Crystal record: Na2TaAsO6 (R-3)

This crystal was built from Li2TaNbO6 (R3; itself made from LiNbO3 by substitution) by replacing Nb by As, then replacing Li by Na.

Our DFT code relaxed the cell in PBE, with our DFT code's soft PAW datasets, plane waves to 420 eV, Gaussian smearing of 0.02 eV. That geometry also served for the hybrid HSE06@PBE (GPAW). A copy was also relaxed with the machine-learned potential MACE-MPA-0.

Computing times, on virtual CPUs of a shared Intel Xeon (Granite Rapids) server
Method | k-points | One run
PBE (our DFT code) | 7×7×7 | 80 s on 1 CPU
r2SCAN (our DFT code) | 7×7×7 | 43 s on 1 CPU
HSE06@PBE (GPAW) | 4×4×4 | not given
MACE-MPA-0 | n/a | under 1 s on 1 CPU
One run is the wall time to compute the 10-atom cell from scratch, at fixed geometry with those k-points, plus any analysis of its bands, orbitals and charges, which differs between methods.

The crystal is trigonal (R-3). Its primitive cell in fractional coordinates:
a, b, c = 5.372, 5.372, 5.372 Å; α, β, γ = 59.88°, 59.88°, 59.88°
Na 0.7559 0.7559 0.7559
Na 0.2553 0.2553 0.2553
O 0.2458 0.7128 0.8165
O 0.7128 0.8165 0.2458
O 0.8165 0.2458 0.7128
O 0.2985 0.1947 0.7655
O 0.7655 0.2985 0.1947
O 0.1947 0.7655 0.2985
As 0.0056 0.0056 0.0056
Ta 0.5056 0.5056 0.5056

At 0 K, PBE finds no imaginary vibration at the zone centre.

Property | Method and value
Band gap (eV) | PBE gives 2.38, HSE06@PBE gives 4.11
Formation energy (eV/atom) | PBE gives −1.979, MACE-MPA-0 gives −2.146
Volume per atom (Å³) | PBE gives 10.93, MACE-MPA-0 gives 11.07
Bulk modulus (GPa) | MACE-MPA-0 gives 150
Harmonic-mean electron mass (m_e) | PBE gives 0.443
Harmonic-mean hole mass (m_e) | PBE gives 2.24

In PBE the gap is indirect; the valence edge is mainly O p; the conduction edge is mainly As s, Ta d and O p.